Relaxed structures: Lu3InN

In Lu3InN, every N atom was replaced by C or P. Each began in the structure of Lu3InN, and the atoms and the lattice relaxed within its symmetry.

Lu3InN (Pm-3m), relaxed in PBEsol (VASP):
{"group": "Pm-3m", "cell": {"a": 4.625}, "sites": [["In", "1a", 0, 0, 0], ["Lu", "3c", 0, 0.5, 0.5], ["N", "1b", 0.5, 0.5, 0.5]]}

Lu3InN (Pm-3m), relaxed in LDA (GPAW):
{"group": "Pm-3m", "cell": {"a": 4.567}, "sites": [["In", "1a", 0, 0, 0], ["Lu", "3c", 0, 0.5, 0.5], ["N", "1b", 0.5, 0.5, 0.5]]}

Lu3InN (Pm-3m), relaxed in optB88-vdW (CP2K):
{"group": "Pm-3m", "cell": {"a": 4.664}, "sites": [["In", "1a", 0, 0, 0], ["Lu", "3c", 0, 0.5, 0.5], ["N", "1b", 0.5, 0.5, 0.5]]}

Lu3InC (Pm-3m), relaxed in PBEsol (VASP):
{"group": "Pm-3m", "cell": {"a": 4.72}, "sites": [["C", "1b", 0.5, 0.5, 0.5], ["In", "1a", 0, 0, 0], ["Lu", "3c", 0, 0.5, 0.5]]}

Lu3InC (Pm-3m), relaxed in LDA (GPAW):
{"group": "Pm-3m", "cell": {"a": 4.661}, "sites": [["C", "1b", 0.5, 0.5, 0.5], ["In", "1a", 0, 0, 0], ["Lu", "3c", 0, 0.5, 0.5]]}

Lu3InC (Pm-3m), relaxed in optB88-vdW (CP2K):
{"group": "Pm-3m", "cell": {"a": 4.755}, "sites": [["C", "1b", 0.5, 0.5, 0.5], ["In", "1a", 0, 0, 0], ["Lu", "3c", 0, 0.5, 0.5]]}

Lu3InP (Pm-3m), unstable to distortion according to a learned potential, relaxed in optB88-vdW (CP2K):
{"group": "Pm-3m", "cell": {"a": 5.076}, "sites": [["In", "1a", 0, 0, 0], ["Lu", "3c", 0, 0.5, 0.5], ["P", "1b", 0.5, 0.5, 0.5]]}
